Relaxed structures: HgPF6Br

The amount of In in a sheet of HgPF6Br was varied, by putting it in place of one Hg atom in cells of 54 and 36 atoms. In each cell the atoms and the in-plane lattice relaxed.

A sheet of HgPF6Br, relaxed in PBEsol (our DFT code) (doubtful):
9
Lattice="5.5843 0.1598 0 -0.6376 4.4875 0 0 0 17.6823" pbc="T T F"
Br -0.161 2.232 6.584
Hg -0.507 4.488 7.852
F 2.481 0.814 8.275
F 3.099 3.487 8.804
F 0.937 3.677 9.626
P 2.943 0.124 9.733
F 4.318 1.039 9.669
F 2.162 1.248 10.505
F 2.767 3.886 11.041

A sheet of HgPF6Br, relaxed in r2SCAN (our DFT code):
9
Lattice="5.4344 0.0847 0 -0.6801 4.4628 0 0 0 17.6823" pbc="T T F"
Br -0.171 2.294 6.502
Hg 0.105 0.099 7.824
F 2.507 0.714 8.248
F 3.035 3.385 8.91
F 0.832 3.593 9.565
P 2.863 0.057 9.754
F 4.223 0.971 9.758
F 2.022 1.192 10.429
F 2.548 3.833 11.1

A sheet of HgPF6Br, relaxed in HSE06 (our DFT code):
9
Lattice="5.7295 0.2004 0 -0.6222 4.5138 0 0 0 17.6823" pbc="T T F"
Br -0.15 2.229 6.609
Hg -0.477 4.493 7.885
F 2.524 0.85 8.303
F 3.166 3.566 8.772
F 4.383 1.056 9.642
F 1.037 3.741 9.635
P 3.02 0.15 9.72
F 2.263 1.253 10.523
F 2.886 3.928 11

A sheet of HgPF6Br, relaxed in WC (SIESTA):
9
Lattice="5.3181 0.0272 0 -0.7118 4.4179 0 0 0 17.6823" pbc="T T F"
Br -0.199 2.342 6.422
Hg 0.096 0.168 7.826
F 2.474 0.69 8.226
F 2.969 3.274 8.911
F 0.722 3.472 9.546
F 4.182 0.947 9.803
P 2.089 4.422 9.769
F 1.924 1.15 10.447
F 2.447 3.716 11.14

In substituting for Hg in a sheet of HgPF6Br, 25% In, relaxed in PBEsol (our DFT code):
36
Lattice="4.2169 9.2804 0 -11.1485 -0.2221 0 0 0 17.6823" pbc="T T F"
Br -0.313 2.072 6.557
Br -6.57 6.382 6.625
Br -0.725 7.033 6.558
Br -5.577 2.514 6.658
Hg -0.58 4.547 7.361
Hg -5.333 0.054 7.62
Hg -6.851 8.84 7.619
F -8.695 0.597 8.09
F -3.023 0.756 8.266
In -6.101 4.454 8.302
F 1.892 5.416 8.451
F -3.194 8.056 8.502
F -4.155 5.391 8.567
F -7.933 3.375 8.791
F 2.335 8.116 8.766
F -2.81 3.578 8.911
F -6.81 0.796 9.426
F -5.324 8.179 9.406
P -8.18 -0.147 9.483
F 0.212 8.442 9.598
P -2.601 0.009 9.717
F -1.192 0.832 9.655
F 1.031 3.703 9.685
P -8.864 4.439 9.834
F -7.376 5.383 9.784
F -2.166 5.566 9.825
F -4.901 3.648 9.899
P -3.418 4.617 9.981
F -8.938 0.939 10.338
F -3.318 1.165 10.514
F 1.6 5.753 10.704
F -4.236 5.64 10.849
F -3.446 8.367 10.753
F 2.041 8.513 11.015
F -8.262 3.661 11.051
F -2.919 3.795 11.199
